Relaxed structures: Nb4Co4Sn3Pb

One point defect at a time was put into Nb4Co4Sn3Pb: Co vacancy; Nb vacancy (site 1 of 2). The perfect cell has 24 atoms. Its lattice was held, and the atoms relaxed.

A neutral Co vacancy in Nb4Co4Sn3Pb (P-43m), 24-atom cell, spin-polarized, relaxed in PBEsol (GPAW):
{"group": "R3m", "cell": {"a": 8.361, "c": 20.48}, "sites": [["Co", "3a", 0, 0, 0.3731], ["Co", "9b", 0.0029, 0.5014, 0.8756], ["Co", "9b", 0.0032, 0.5016, 0.3756], ["Nb", "3a", 0, 0, 0.249], ["Nb", "3a", 0, 0, 0.7505], ["Nb", "9b", 0.0024, 0.5012, 0.2501], ["Nb", "9b", 0.0048, 0.5024, 0.7503], ["Pb", "3a", 0, 0, 0.4983], ["Pb", "3a", 0, 0, 0.9935], ["Sn", "9b", 0.0022, 0.5011, 0.0006], ["Sn", "9b", 0.0109, 0.5054, 0.5017]]}

A neutral Nb vacancy (site 1 of 2) in Nb4Co4Sn3Pb (P-43m), 24-atom cell, spin-polarized, relaxed in PBEsol (GPAW):
{"group": "F-43m", "cell": {"a": 11.824}, "sites": [["Co", "16e", 0.1251, 0.1251, 0.8749], ["Co", "16e", 0.1259, 0.1259, 0.3741], ["Nb", "4c", 0.25, 0.25, 0.25], ["Nb", "24f", 0, 0, 0.2524], ["Pb", "4a", 0, 0, 0], ["Pb", "4b", 0, 0, 0.5], ["Sn", "24g", 0.0011, 0.25, 0.75]]}
